Computed properties of C4Cl3CoO4Ge (R3)

This crystal was built from C4Cl3CoO4Sn (R3) by replacing Sn by Ge.

How was it computed?
HSE06+D3: hybrid DFT (VASP), gave the structure
r2SCAN+D3(BJ): meta-GGA DFT (our DFT code), relaxed for itself
LDA+U: local-orbital DFT (SIESTA; U = 3 eV on Co 3d), at the HSE06+D3 geometry

Computing times, on virtual CPUs of a shared AMD EPYC server
Method | k-points | One run
HSE06+D3 (VASP) | 3×3×3 | not given
r2SCAN+D3(BJ) (our DFT code) | 4×4×4 | 46 s on 1 CPU
LDA+U (SIESTA) | 4×4×4 | not given
r2SCAN+rVV10 (our DFT code) | 4×4×4 | 27 s on 1 CPU
DD-RSH-CAM (VASP) | 2×2×2 | not given
One run is the wall time to compute the 13-atom cell from scratch, at fixed geometry with those k-points, plus any analysis of its bands, orbitals and charges, which differs between methods. One run of DD-RSH-CAM (VASP) leaves out the run for its permittivity. Semilocal runs correct the energies, forces and stresses of HSE06+D3 (VASP) for a coarse k-mesh, and a single run's time leaves them out.

The properties listed below are for a state with no moment on Co. The formation energy's elemental references include diamond-cubic C. HSE06+D3 (VASP): In tests on layered crystals, this functional mostly had a layer's own lattice within 1%, but put the layers 2 to 3% too far apart. The HSE06+D3 k-mesh is coarse, which can put its gap about 0.05 eV off.

Where are the atoms?
The crystal is trigonal (R3). Its primitive cell in fractional coordinates:
a, b, c = 6.547, 6.547, 6.547 Å; α, β, γ = 100.37°, 100.37°, 100.37°
C 0.2945 0.3939 0.0501
C 0.3939 0.0501 0.2945
C 0.0501 0.2945 0.3939
C 0.4574 0.4574 0.4574
O 0.4787 0.9157 0.318
O 0.5825 0.5825 0.5825
O 0.9157 0.318 0.4787
O 0.318 0.4787 0.9157
Cl 0.7206 0.1108 0.8908
Cl 0.1108 0.8908 0.7206
Cl 0.8908 0.7206 0.1108
Co 0.2612 0.2612 0.2612
Ge 0.0046 0.0046 0.0046

What does the calculation predict?
Property | Method and value
Band gap (eV) | HSE06+D3 gives 4.67, r2SCAN+D3(BJ) gives 3.31, LDA+U gives 3.20
Formation energy (eV/atom) | r2SCAN+D3(BJ) gives −0.859
Volume per atom (Å³) | HSE06+D3 gives 20.38, r2SCAN+D3(BJ) gives 19.10
Harmonic-mean electron mass (m_e) | HSE06+D3 gives 2.751, r2SCAN+D3(BJ) gives 2.619, LDA+U gives 3.550

In HSE06+D3 the gap is nearly direct. The hybrid DD-RSH-CAM in the program VASP disagrees on the band gap, giving 7.34 eV.

What is known of its stability?
At 0 K, rVV10 in our DFT code finds no imaginary vibration at the zone centre.